Relaxed structures: MoPd6Al

In MoPd6Al, one Al atom in 4 was replaced by Sn or Pb. All runs used one cell of 32 atoms, in which the atoms and the lattice relaxed.

Sn substituting for Al in MoPd6Al (P4/mmm), 1 in 4, spin-polarized, relaxed in PBEsol:
{"group": "I4/mmm", "cell": {"a": 7.737, "c": 15.617}, "sites": [["Al", "2b", 0, 0, 0.5], ["Al", "4c", 0, 0.5, 0], ["Mo", "4d", 0, 0.5, 0.25], ["Mo", "4e", 0, 0, 0.2502], ["Pd", "8f", 0.25, 0.25, 0.25], ["Pd", "8h", 0.2438, 0.2438, 0.5], ["Pd", "16n", 0, 0.249, 0.3723], ["Pd", "16n", 0, 0.2534, 0.1274], ["Sn", "2a", 0, 0, 0]]}

Pb substituting for Al in MoPd6Al (P4/mmm), 1 in 4, spin-polarized, relaxed in PBEsol:
{"group": "I4/mmm", "cell": {"a": 7.751, "c": 15.665}, "sites": [["Al", "2b", 0, 0, 0.5], ["Al", "4c", 0, 0.5, 0], ["Mo", "4d", 0, 0.5, 0.25], ["Mo", "4e", 0, 0, 0.2498], ["Pb", "2a", 0, 0, 0], ["Pd", "8f", 0.25, 0.25, 0.25], ["Pd", "8h", 0.24, 0.24, 0.5], ["Pd", "16n", 0, 0.2486, 0.3716], ["Pd", "16n", 0, 0.2558, 0.1281]]}
